Relaxed structures: ZrTiCSe

In ZrTiCSe, every C atom was replaced by B or N. Each began in the structure of ZrTiCSe, and the atoms and the lattice relaxed within its symmetry.

ZrTiCSe (R3m), relaxed in PBEsol (our DFT code):
{"group": "R3m", "cell": {"a": 3.318, "c": 18.201}, "sites": [["C", "3a", 0, 0, 0.595], ["Se", "3a", 0, 0, 0.7749], ["Ti", "3a", 0, 0, 0.2059], ["Zr", "3a", 0, 0, 0.0003]]}

ZrTiCSe (R3m), relaxed in AM05 (Quantum ESPRESSO):
{"group": "R3m", "cell": {"a": 3.315, "c": 18.198}, "sites": [["C", "3a", 0, 0, 0.595], ["Se", "3a", 0, 0, 0.7749], ["Ti", "3a", 0, 0, 0.2058], ["Zr", "3a", 0, 0, 0.0003]]}

ZrTiCSe (R3m), relaxed in r2SCAN (our DFT code):
{"group": "R3m", "cell": {"a": 3.357, "c": 18.334}, "sites": [["C", "3a", 0, 0, 0.5945], ["Se", "3a", 0, 0, 0.7748], ["Ti", "3a", 0, 0, 0.2065], ["Zr", "3a", 0, 0, 0.0002]]}

ZrTiCSe (R3m), relaxed in rMS-RPBEl (VASP):
{"group": "R3m", "cell": {"a": 3.356, "c": 18.39}, "sites": [["C", "3a", 0, 0, 0.595], ["Se", "3a", 0, 0, 0.7748], ["Ti", "3a", 0, 0, 0.206], ["Zr", "3a", 0, 0, 0.0002]]}

ZrTiCSe (R3m), relaxed in LDA (SIESTA):
{"group": "R3m", "cell": {"a": 3.305, "c": 18.151}, "sites": [["C", "3a", 0, 0, 0.4051], ["Se", "3a", 0, 0, 0.2249], ["Ti", "3a", 0, 0, 0.7939], ["Zr", "3a", 0, 0, 0.0001]]}

ZrTiBSe (R3m), relaxed in AM05 (Quantum ESPRESSO):
{"group": "R3m", "cell": {"a": 3.41, "c": 18.352}, "sites": [["B", "3a", 0, 0, 0.4048], ["Se", "3a", 0, 0, 0.2253], ["Ti", "3a", 0, 0, 0.7971], ["Zr", "3a", 0, 0, 0.9969]]}

ZrTiBSe (R3m), relaxed in r2SCAN (our DFT code):
{"group": "R3m", "cell": {"a": 3.454, "c": 18.536}, "sites": [["B", "3a", 0, 0, 0.5954], ["Se", "3a", 0, 0, 0.7744], ["Ti", "3a", 0, 0, 0.2035], ["Zr", "3a", 0, 0, 0.0027]]}

ZrTiBSe (R3m), relaxed in LDA (SIESTA):
{"group": "R3m", "cell": {"a": 3.395, "c": 18.33}, "sites": [["B", "3a", 0, 0, 0.5955], ["Se", "3a", 0, 0, 0.7748], ["Ti", "3a", 0, 0, 0.2031], ["Zr", "3a", 0, 0, 0.0026]]}

ZrTiNSe (R3m), relaxed in AM05 (Quantum ESPRESSO):
{"group": "R3m", "cell": {"a": 3.296, "c": 17.994}, "sites": [["N", "3a", 0, 0, 0.5952], ["Se", "3a", 0, 0, 0.7744], ["Ti", "3a", 0, 0, 0.2083], ["Zr", "3a", 0, 0, 0.9981]]}

ZrTiNSe (R3m), relaxed in r2SCAN (our DFT code):
{"group": "R3m", "cell": {"a": 3.342, "c": 18.063}, "sites": [["N", "3a", 0, 0, 0.5947], ["Se", "3a", 0, 0, 0.7743], ["Ti", "3a", 0, 0, 0.209], ["Zr", "3a", 0, 0, 0.998]]}

ZrTiNSe (R3m), relaxed in rMS-RPBEl (VASP):
{"group": "R3m", "cell": {"a": 3.342, "c": 18.129}, "sites": [["N", "3a", 0, 0, 0.5955], ["Se", "3a", 0, 0, 0.7743], ["Ti", "3a", 0, 0, 0.2083], ["Zr", "3a", 0, 0, 0.9979]]}

ZrTiNSe (R3m), relaxed in LDA (SIESTA):
{"group": "R3m", "cell": {"a": 3.289, "c": 17.938}, "sites": [["N", "3a", 0, 0, 0.5951], ["Se", "3a", 0, 0, 0.7746], ["Ti", "3a", 0, 0, 0.2087], ["Zr", "3a", 0, 0, 0.9977]]}

ZrTiNSe (R3m), held on the lattice of ZrTiCSe, relaxed in PBEsol (our DFT code):
{"group": "R3m", "cell": {"a": 3.318, "c": 18.201}, "sites": [["N", "3a", 0, 0, 0.5954], ["Se", "3a", 0, 0, 0.7742], ["Ti", "3a", 0, 0, 0.2088], ["Zr", "3a", 0, 0, 0.9977]]}

ZrTiNSe (R3m), held on the lattice of ZrTiCSe, relaxed in AM05 (Quantum ESPRESSO):
{"group": "R3m", "cell": {"a": 3.315, "c": 18.198}, "sites": [["N", "3a", 0, 0, 0.5953], ["Se", "3a", 0, 0, 0.7742], ["Ti", "3a", 0, 0, 0.2087], ["Zr", "3a", 0, 0, 0.9977]]}

ZrTiNSe (R3m), held on the lattice of ZrTiCSe, relaxed in r2SCAN (our DFT code):
{"group": "R3m", "cell": {"a": 3.357, "c": 18.336}, "sites": [["N", "3a", 0, 0, 0.4052], ["Se", "3a", 0, 0, 0.2259], ["Ti", "3a", 0, 0, 0.7907], ["Zr", "3a", 0, 0, 0.0023]]}

ZrTiNSe (R3m), held on the lattice of ZrTiCSe, relaxed in LDA (SIESTA):
{"group": "R3m", "cell": {"a": 3.306, "c": 18.151}, "sites": [["N", "3a", 0, 0, 0.5952], ["Se", "3a", 0, 0, 0.7744], ["Ti", "3a", 0, 0, 0.209], ["Zr", "3a", 0, 0, 0.9974]]}
